WPbSi2O8 (Pm)

WPbSi2O8 was modelled from SnGeSi2O8 (Pm; itself made from GeO2 by substitution) by replacing Sn by W, then replacing Ge by Pb.

Method
PBE: plane-wave DFT (VASP), gave the structure
HSE06: hybrid DFT (VASP), at the PBE geometry
r2SCAN: meta-GGA DFT (VASP), at the PBE geometry

Computing times, on virtual CPUs of a shared server
Method | k-points | Work | Runs | Total CPU time
r2SCAN (VASP) | 8×12×4 | 5 cells of 12 atoms, fixed geometry | 16 | 1.8 h
HSE06 (VASP) | 4×7×2 | 2 cells of 12 atoms, fixed geometry | 2 | 4 h
This crystal was computed as one of a series. A total includes any relaxation, mostly from another method's geometry, and further runs for band edges, spin states, other properties or references, whose cells and meshes can differ.

An atom moved by 1.4 Å as the cell relaxed, so its bonds may not be those that it was built with. The cell's proportions changed by 34% as it relaxed. The HSE06 k-mesh misses a band edge, which was reached by a step of 0.21 eV along the PBE bands. Spin-orbit coupling is left out of the properties listed below, though the crystal holds Pb and W.

Structure
The crystal is monoclinic (Pm). Its primitive cell in extended XYZ format, in Å:
12
Lattice="4.433 0 -0.4244 0 2.8853 0 -0.8962 0 11.0895" pbc="T T T"
O 3.331 1.443 5.818
O 1.197 1.443 9.101
O 1.044 0 6.664
O 3.22 0 8.079
O 2.441 1.443 1.559
O 0.427 1.443 4.546
O 0.645 0 2.528
O 2.582 0 3.809
Si 1.564 1.443 3.073
Si 3.975 0 4.868
Pb 3.599 0 0.384
W 2.079 1.443 7.592

Si has 6 O at 1.75 to 2.03 Å; Pb has 3 O at 2.19 to 2.27 Å; W has 6 O at 1.75 to 2.17 Å.

Properties
Band gap (eV): PBE gives 0.49, HSE06 gives 1.49, r2SCAN gives 0.72
Formation energy (eV/atom): PBE gives −2.007
Volume per atom (Å³): PBE gives 11.73
Harmonic-mean hole mass (m_e): PBE gives 0.82, r2SCAN gives 0.83

In PBE the gap is indirect; the valence edge is mainly O p; the conduction edge is mainly W d and O p. The machine-learned potential CHGNet 0.3.0 has no result, as it relaxes the crystal to another structure.